Relaxed structures: La2Cu2O5

In La2Cu2O5, one Cu atom in 8 was replaced by B, Zr or Ta. All runs used one cell of 36 atoms, in which the atoms and the lattice relaxed.

B substituting for Cu in La2Cu2O5 (Pbam), 1 in 8, relaxed in r2SCAN:
36
Lattice="-5.4024 -0.0264 -3.8477 5.4024 0.0264 -3.8477 -0.051 -10.6131 0" pbc="T T T"
Cu -1.702 -9.491 -5.772
O 2.094 -8.006 -5.772
O -0.321 -7.736 -5.772
B 0.94 -6.961 -5.772
Cu -1.157 -4.152 -5.772
O 0.392 -3.012 -5.772
O -2.279 -2.259 -5.772
Cu 1.6 -1.103 -5.772
O -0.006 0.001 -5.772
O 0.988 -6.271 -4.463
O 3.679 -9.479 -3.86
La -4.394 -9.241 -3.877
La 3.751 -6.713 -3.898
O -1.115 -4.158 -3.858
La 1.625 -3.911 -3.921
O -3.842 -1.092 -3.854
O -1.723 -9.505 -3.836
La 1.009 -9.215 -3.818
La -1.651 -6.74 -3.797
O 4.287 -4.131 -3.837
La -3.777 -3.937 -3.775
La -1.08 -1.472 -3.848
La 4.322 -1.446 -3.847
O 1.56 -1.065 -3.842
O -4.414 -6.298 -3.232
O -0.009 -10.603 -1.924
Cu -1.731 -9.492 -1.924
O 2.251 -8.179 -1.924
O -0.385 -7.612 -1.924
Cu 1.107 -6.471 -1.924
O -2.382 -5.307 -1.924
O 2.642 -5.341 -1.924
Cu -0.964 -4.183 -1.924
O 0.469 -3.027 -1.924
O -2.304 -2.311 -1.924
Cu 1.601 -1.118 -1.924

B substituting for Cu in La2Cu2O5 (Pbam), 1 in 8, relaxed in PBEsol:
36
Lattice="-5.3491 -0.0216 -3.8252 5.3491 0.0216 -3.8252 -0.0415 -10.5095 0" pbc="T T T"
O -0.045 -10.508 -5.738
Cu -1.702 -9.416 -5.738
O 2.085 -7.924 -5.738
O -0.326 -7.664 -5.738
B 0.936 -6.892 -5.738
Cu -1.134 -4.116 -5.738
O 0.392 -2.962 -5.738
O -2.247 -2.254 -5.738
Cu 1.612 -1.078 -5.738
O 0.978 -6.203 -4.424
La -4.353 -9.141 -3.857
La 3.717 -6.655 -3.872
La 1.628 -3.864 -3.896
O -1.704 -9.412 -3.814
O 3.645 -9.391 -3.836
La 0.996 -9.119 -3.794
La -1.632 -6.677 -3.778
O -1.099 -4.117 -3.836
O 4.25 -4.095 -3.814
La -3.721 -3.885 -3.755
La -1.051 -1.461 -3.826
La 4.298 -1.439 -3.825
O -3.803 -1.079 -3.83
O 1.546 -1.057 -3.821
O -4.371 -6.225 -3.227
O -0.006 -10.497 -1.913
Cu -1.739 -9.422 -1.913
O 2.226 -8.083 -1.913
O -0.385 -7.554 -1.913
Cu 1.084 -6.396 -1.913
O -2.366 -5.263 -1.913
O 2.619 -5.287 -1.913
Cu -0.932 -4.158 -1.913
O 0.48 -2.982 -1.913
O -2.273 -2.316 -1.913
Cu 1.609 -1.09 -1.913

B substituting for Cu in La2Cu2O5 (Pbam), 1 in 8, relaxed in r2SCAN+SOC:
36
Lattice="-5.4029 -0.0264 -3.8481 5.4029 0.0264 -3.8481 -0.051 -10.6134 0" pbc="T T T"
Cu -1.703 -9.492 -5.772
O 2.094 -8.006 -5.772
O -0.322 -7.737 -5.772
B 0.939 -6.962 -5.772
Cu -1.157 -4.152 -5.772
O 0.392 -3.013 -5.772
O -2.279 -2.259 -5.772
Cu 1.601 -1.102 -5.772
O -0.006 0 -5.772
O 0.986 -6.271 -4.464
O 3.682 -9.478 -3.86
La -4.395 -9.241 -3.878
La 3.754 -6.713 -3.899
O -1.116 -4.157 -3.858
La 1.626 -3.911 -3.921
O -3.844 -1.091 -3.853
O -1.721 -9.504 -3.836
La 1.008 -9.215 -3.818
La -1.649 -6.74 -3.798
O 4.287 -4.131 -3.838
La -3.777 -3.937 -3.775
La -1.079 -1.473 -3.848
La 4.323 -1.447 -3.848
O 1.559 -1.065 -3.843
O -4.417 -6.297 -3.232
O -0.01 -10.604 -1.924
Cu -1.732 -9.493 -1.924
O 2.25 -8.181 -1.924
O -0.384 -7.611 -1.924
Cu 1.109 -6.471 -1.924
O -2.382 -5.307 -1.924
O 2.644 -5.342 -1.924
Cu -0.965 -4.182 -1.924
O 0.469 -3.027 -1.924
O -2.305 -2.311 -1.924
Cu 1.602 -1.118 -1.924

B substituting for Cu in La2Cu2O5 (Pbam), 1 in 8, relaxed in HSE06:
36
Lattice="-5.4211 -0.0065 -3.832 5.4211 0.0065 -3.832 -0.012 -10.6533 0" pbc="T T T"
O 0.013 -10.64 -5.748
Cu -1.65 -9.53 -5.748
O 2.066 -7.966 -5.748
O -0.333 -7.741 -5.748
B 0.929 -6.963 -5.748
O -2.714 -5.396 -5.748
Cu -1.146 -4.169 -5.748
O 0.422 -3.057 -5.748
O -2.261 -2.197 -5.748
Cu 1.623 -1.106 -5.748
O 0.944 -6.249 -4.449
La -4.371 -9.263 -3.86
La 3.806 -6.761 -3.882
La 1.639 -3.959 -3.909
O -3.854 -1.082 -3.863
O -1.686 -9.574 -3.822
O 3.735 -9.567 -3.842
La 1.05 -9.256 -3.804
La -1.615 -6.768 -3.782
O -1.121 -4.167 -3.815
O 4.3 -4.16 -3.849
La -3.782 -3.966 -3.755
La -1.057 -1.47 -3.825
La 4.364 -1.463 -3.839
O 1.567 -1.076 -3.801
O -4.478 -6.255 -3.215
Cu -1.725 -9.555 -1.916
O 2.278 -8.279 -1.916
O -0.38 -7.622 -1.916
Cu 1.155 -6.515 -1.916
O -2.388 -5.301 -1.916
Cu -0.986 -4.184 -1.916
O 0.506 -3.122 -1.916
O -2.253 -2.245 -1.916
Cu 1.627 -1.135 -1.916
O 0.14 -0.008 -1.916

Zr substituting for Cu in La2Cu2O5 (Pbam), 1 in 8, relaxed in r2SCAN:
36
Lattice="-5.5779 0.0201 -3.9802 5.5779 -0.0201 -3.9802 0.0383 -10.4705 0" pbc="T T T"
O 0.009 -10.464 -5.97
Cu -1.637 -9.369 -5.97
O 2.214 -8.085 -5.97
O -0.554 -7.271 -5.97
Zr 1.189 -6.248 -5.97
O 0.794 -4.179 -5.97
Cu -1.146 -4.098 -5.97
O -2.258 -2.143 -5.97
Cu 1.598 -1.073 -5.97
La -4.412 -9.116 -4.087
La -3.76 -3.662 -4.121
O -1.627 -9.351 -3.967
O 3.951 -9.372 -3.994
La 3.956 -6.694 -4.037
O -4.391 -6.271 -4.026
O -1.216 -4.022 -4.006
O 4.362 -4.042 -3.955
La 4.422 -1.352 -4.047
O 1.515 -1.122 -4.018
La 1.166 -9.137 -3.874
La -1.622 -6.674 -3.923
O 1.187 -6.291 -3.934
La -1.156 -1.332 -3.914
O -4.063 -1.102 -3.942
La 1.818 -3.682 -3.839
O 0.053 -10.459 -1.99
Cu -1.665 -9.275 -1.99
O 2.318 -8.305 -1.99
O -0.419 -7.526 -1.99
Cu 1.166 -6.348 -1.99
O -2.436 -5.427 -1.99
O 2.73 -5.128 -1.99
Cu -1.078 -4.072 -1.99
O 0.463 -2.968 -1.99
O -2.402 -2.168 -1.99
Cu 1.654 -1.112 -1.99

Zr substituting for Cu in La2Cu2O5 (Pbam), 1 in 8, relaxed in PBEsol:
36
Lattice="-5.5299 0.0132 -3.9469 5.5299 -0.0132 -3.9469 0.0253 -10.3759 0" pbc="T T T"
O -0.003 -10.374 -5.92
Cu -1.665 -9.309 -5.92
O 2.182 -7.998 -5.92
O -0.558 -7.247 -5.92
Zr 1.15 -6.172 -5.92
Cu -1.127 -4.073 -5.92
O 0.8 -4.103 -5.92
O -2.221 -2.151 -5.92
Cu 1.613 -1.041 -5.92
La -3.71 -3.625 -4.087
O 3.902 -9.29 -3.959
La -4.404 -9.028 -4.048
La 3.896 -6.639 -3.995
O -4.388 -6.2 -3.999
O -1.208 -4 -3.966
La 4.401 -1.339 -4.016
O 1.51 -1.099 -3.98
O -1.628 -9.277 -3.935
La -1.634 -6.625 -3.899
O 1.142 -6.213 -3.894
O 4.322 -4.013 -3.928
La -1.129 -1.325 -3.878
O -4.02 -1.086 -3.914
La 1.125 -9.042 -3.846
La 1.82 -3.638 -3.807
O 0.04 -10.361 -1.973
Cu -1.69 -9.206 -1.973
O 2.278 -8.201 -1.973
O -0.435 -7.484 -1.973
Cu 1.12 -6.277 -1.973
O -2.425 -5.384 -1.973
O 2.714 -5.095 -1.973
Cu -1.055 -4.055 -1.973
O 0.46 -2.922 -1.973
O -2.368 -2.167 -1.973
Cu 1.672 -1.08 -1.973

Zr substituting for Cu in La2Cu2O5 (Pbam), 1 in 8, relaxed in r2SCAN+SOC:
36
Lattice="-5.5775 0.0203 -3.9807 5.5775 -0.0203 -3.9807 0.0387 -10.473 0" pbc="T T T"
O 0.011 -10.464 -5.971
Cu -1.637 -9.37 -5.971
O 2.214 -8.087 -5.971
O -0.554 -7.272 -5.971
Zr 1.189 -6.25 -5.971
O 0.795 -4.181 -5.971
Cu -1.145 -4.101 -5.971
O -2.255 -2.141 -5.971
Cu 1.598 -1.074 -5.971
La -4.411 -9.118 -4.087
La -3.759 -3.663 -4.121
O -1.626 -9.353 -3.968
O 3.951 -9.373 -3.993
La 3.955 -6.695 -4.038
O -4.389 -6.272 -4.027
O -1.215 -4.025 -4.007
O 4.363 -4.045 -3.954
La 4.421 -1.352 -4.047
O 1.514 -1.122 -4.019
La 1.166 -9.139 -3.875
La -1.622 -6.675 -3.923
O 1.189 -6.293 -3.935
La -1.157 -1.332 -3.915
O -4.064 -1.102 -3.942
La 1.818 -3.684 -3.84
O 0.052 -10.461 -1.99
Cu -1.665 -9.277 -1.99
O 2.318 -8.307 -1.99
O -0.42 -7.527 -1.99
Cu 1.166 -6.35 -1.99
O -2.436 -5.428 -1.99
O 2.73 -5.13 -1.99
Cu -1.078 -4.073 -1.99
O 0.466 -2.971 -1.99
O -2.401 -2.169 -1.99
Cu 1.653 -1.112 -1.99

Zr substituting for Cu in La2Cu2O5 (Pbam), 1 in 8, relaxed in HSE06:
36
Lattice="-5.7004 0.0395 -3.9494 5.7004 -0.0395 -3.9494 0.0758 -10.4028 0" pbc="T T T"
Cu -1.623 -9.327 -5.924
O 2.196 -8.03 -5.924
O -0.587 -7.08 -5.924
Zr 1.204 -6.185 -5.924
Cu -1.15 -4.103 -5.924
O 0.813 -4.114 -5.924
O -2.285 -2.077 -5.924
Cu 1.62 -1.083 -5.924
O -0.007 -0.017 -5.924
La -4.588 -9.022 -4.075
La -3.771 -3.603 -4.082
La 3.957 -6.712 -4.005
O -4.385 -6.206 -3.999
O -1.254 -4.024 -3.959
La 4.601 -1.381 -4.024
O 1.48 -1.14 -4.033
O -1.487 -9.292 -3.95
O 4.214 -9.331 -3.949
La -1.743 -6.672 -3.894
O 1.316 -6.246 -3.9
O 4.446 -4.064 -3.94
La -1.099 -1.342 -3.875
O -4.221 -1.1 -3.866
La 1.113 -9.061 -3.824
La 1.93 -3.642 -3.816
Cu -1.68 -9.199 -1.975
O 2.371 -8.323 -1.975
O -0.439 -7.404 -1.975
Cu 1.221 -6.288 -1.975
O -2.52 -5.355 -1.975
O 2.829 -5.077 -1.975
Cu -1.099 -4.071 -1.975
O 0.497 -3.059 -1.975
O -2.412 -2.077 -1.975
Cu 1.744 -1.105 -1.975
O 0.087 -0.034 -1.975

Ta substituting for Cu in La2Cu2O5 (Pbam), 1 in 8, relaxed in r2SCAN:
36
Lattice="-5.5309 0.0652 -4.0177 5.5309 -0.0652 -4.0177 0.1247 -10.477 0" pbc="T T T"
O 0.111 -10.442 -6.027
Cu -1.543 -9.352 -6.027
O 2.224 -8.056 -6.027
O -0.456 -7.164 -6.027
Ta 1.277 -6.318 -6.027
O 0.802 -4.393 -6.027
Cu -1.127 -4.013 -6.027
O -2.192 -2.119 -6.027
Cu 1.581 -1.106 -6.027
La -3.757 -3.656 -4.179
La -4.217 -9.137 -4.146
La 4.027 -6.684 -4.086
O 1.255 -6.349 -4.072
O -1.165 -4 -4.057
La 4.356 -1.368 -4.089
O 1.515 -1.161 -4.074
O 3.962 -9.398 -4.042
O -1.569 -9.333 -3.993
O -4.275 -6.283 -3.963
O 4.366 -4.065 -3.979
O -4.015 -1.096 -3.961
La 1.314 -9.202 -3.89
La -1.504 -6.619 -3.949
La 1.774 -3.722 -3.856
La -1.175 -1.302 -3.946
O 0.182 -10.454 -2.009
Cu -1.56 -9.263 -2.009
O 2.385 -8.257 -2.009
O -0.4 -7.46 -2.009
Cu 1.208 -6.382 -2.009
O -2.406 -5.444 -2.009
O 2.681 -5.126 -2.009
Cu -1.071 -4.032 -2.009
O 0.506 -2.963 -2.009
O -2.394 -2.21 -2.009
Cu 1.672 -1.133 -2.009

Ta substituting for Cu in La2Cu2O5 (Pbam), 1 in 8, relaxed in PBEsol:
36
Lattice="-5.4846 0.0545 -3.9821 5.4846 -0.0545 -3.9821 0.1045 -10.386 0" pbc="T T T"
O 0.093 -10.353 -5.973
Cu -1.58 -9.3 -5.973
O 2.192 -7.973 -5.973
O -0.473 -7.143 -5.973
Ta 1.232 -6.24 -5.973
O 0.811 -4.303 -5.973
Cu -1.114 -4.011 -5.973
O -2.157 -2.12 -5.973
Cu 1.597 -1.071 -5.973
La -4.212 -9.057 -4.105
La -3.706 -3.62 -4.141
La 4.336 -1.352 -4.055
O -1.584 -9.264 -3.96
O 3.9 -9.319 -4.004
La 3.963 -6.631 -4.046
O 1.2 -6.264 -4.021
O -1.166 -3.984 -4.014
O 4.318 -4.038 -3.95
O 1.513 -1.139 -4.031
La 1.273 -9.112 -3.859
La -1.521 -6.576 -3.919
O -4.284 -6.21 -3.943
La -1.149 -1.297 -3.909
O -3.971 -1.084 -3.933
La 1.778 -3.675 -3.823
O 0.161 -10.36 -1.991
Cu -1.591 -9.201 -1.991
O 2.339 -8.159 -1.991
O -0.421 -7.427 -1.991
Cu 1.16 -6.313 -1.991
O -2.393 -5.405 -1.991
O 2.665 -5.093 -1.991
Cu -1.049 -4.017 -1.991
O 0.502 -2.918 -1.991
O -2.362 -2.204 -1.991
Cu 1.687 -1.101 -1.991

Ta substituting for Cu in La2Cu2O5 (Pbam), 1 in 8, relaxed in r2SCAN+SOC:
36
Lattice="-5.5277 0.0652 -4.0209 5.5277 -0.0652 -4.0209 0.1246 -10.4746 0" pbc="T T T"
O 0.109 -10.44 -6.031
Cu -1.542 -9.349 -6.031
O 2.223 -8.062 -6.031
O -0.456 -7.16 -6.031
Ta 1.28 -6.32 -6.031
O 0.801 -4.4 -6.031
Cu -1.125 -4 -6.031
O -2.193 -2.12 -6.031
Cu 1.577 -1.106 -6.031
La -3.759 -3.658 -4.184
La -4.219 -9.133 -4.149
La 4.027 -6.68 -4.088
O 1.261 -6.355 -4.078
O -1.162 -3.994 -4.058
La 4.351 -1.368 -4.093
O 1.515 -1.161 -4.077
O 3.964 -9.392 -4.045
O -1.563 -9.327 -3.997
La -1.501 -6.615 -3.953
O -4.267 -6.289 -3.963
O 4.366 -4.059 -3.983
O -4.012 -1.095 -3.965
La 1.309 -9.198 -3.892
La 1.768 -3.723 -3.858
La -1.177 -1.303 -3.948
O 0.177 -10.452 -2.01
Cu -1.559 -9.258 -2.01
O 2.383 -8.259 -2.01
O -0.398 -7.458 -2.01
Cu 1.208 -6.38 -2.01
O -2.402 -5.446 -2.01
O 2.676 -5.122 -2.01
Cu -1.071 -4.03 -2.01
O 0.504 -2.959 -2.01
O -2.396 -2.209 -2.01
Cu 1.668 -1.133 -2.01

Ta substituting for Cu in La2Cu2O5 (Pbam), 1 in 8, relaxed in HSE06:
36
Lattice="-5.5803 0.0831 -4.0294 5.5803 -0.0831 -4.0294 0.1596 -10.4915 0" pbc="T T T"
O 0.217 -10.482 -6.044
Cu -1.462 -9.343 -6.044
O 2.17 -8.023 -6.044
O -0.507 -7.042 -6.044
Ta 1.266 -6.307 -6.044
O 0.8 -4.324 -6.044
Cu -1.15 -4.12 -6.044
O -2.145 -2.02 -6.044
Cu 1.574 -1.165 -6.044
La -4.105 -9.182 -4.182
La -3.775 -3.664 -4.196
O 1.46 -1.242 -4.182
O 3.963 -9.515 -4.058
La 4.093 -6.684 -4.143
O 1.24 -6.294 -4.094
O -1.216 -4.047 -4.129
La 4.45 -1.376 -4.091
O -1.618 -9.432 -4.001
O -4.34 -6.211 -3.965
La -1.131 -1.293 -3.968
La 1.475 -9.265 -3.877
La -1.487 -6.601 -3.916
O 4.364 -4.13 -3.93
La 1.805 -3.747 -3.863
O -4.12 -1.159 -3.877
O 0.391 -10.468 -2.015
Cu -1.505 -9.289 -2.015
O 2.429 -8.26 -2.015
O -0.458 -7.414 -2.015
Cu 1.259 -6.417 -2.015
O -2.463 -5.404 -2.015
O 2.719 -5.091 -2.015
Cu -1.096 -4.014 -2.015
O 0.542 -3.042 -2.015
O -2.372 -2.116 -2.015
Cu 1.766 -1.155 -2.015
